Crystal record: TaRhCo4 (F-43m)

This crystal was derived from TaRuCo4 (F-43m) by replacing Ru by Rh.

The geometry is from PBEsol (VASP, 450 eV cutoff) under symmetry constraints. Single-point runs followed with r2SCAN (GPAW) and MS-PBEl (VASP). Values from the machine-learned potential MACE-MPA-0 follow a separate relaxation.

Computing times, on virtual CPUs of a shared AMD EPYC server
Method | k-points | One run
PBEsol (VASP) | 9×9×9 | not given
r2SCAN (GPAW) | 9×9×9 | 5.4 min on 6 CPUs
MS-PBEl (VASP) | 9×9×9 | not given
MACE-MPA-0 | n/a | under 1 s on 1 CPU
PBEsol+DMFT (w2dynamics) | 16×16×16 | not given
One run is the wall time to compute the 6-atom cell from scratch, at fixed geometry with those k-points, plus any analysis of its bands, orbitals and charges, which differs between methods. DMFT's k-points and times are for primitive cells, which can have fewer atoms, and one run covers its bands and all the iterations of its loop.

MS-PBEl is a meta-GGA “made simple”, meant for molecules on metals. The density of states is a broadened average over interpolated bands, and can be 20% or more from the value at the Fermi level itself. Bulk TaRhCo4 was computed with parallel spins. At its relaxed geometry under PBEsol, one antiparallel start ends about 50 meV per magnetic atom higher, and no other order was tried.

Cubic, F-43m (No. 216), with a = 6.578 Å
Co 16e (0.124, 0.124, 0.624)
Rh 4c (1/4, 1/4, 1/4)
Ta 4a (0, 0, 0)

Property | Method and value
Formation energy (eV/atom) | PBEsol gives −0.190, MACE-MPA-0 gives −0.179
Spin moment per atom (μB) | PBEsol gives 0.88, r2SCAN gives 1.16, MS-PBEl gives 1.04
Volume per atom (Å³) | PBEsol gives 11.86, MACE-MPA-0 gives 12.48
Bulk modulus (GPa) | MACE-MPA-0 gives 240
Density of states at E_F (states/eV per atom) | PBEsol gives 1.64, r2SCAN gives 1.10, MS-PBEl gives 1.04

It has no band gap in PBEsol, and the states at the Fermi level are mainly Co d. In Quantum ESPRESSO, PBEsol gives a spin moment per atom of 0.97 μB. Dynamical mean-field theory (PBEsol+DMFT in w2dynamics; U = 7.3 eV and J = 0.88 eV on Co d; U = 4.5 eV and J = 0.67 eV on Rh d) describes the paramagnet at 600 K. Such results depend on U and J. The paramagnet is a Fermi liquid. It has a mass enhancement of 1.8 and no large unscreened d moment.

At 0 K, MACE-MPA-0 finds no imaginary vibration in a supercell of 48 atoms.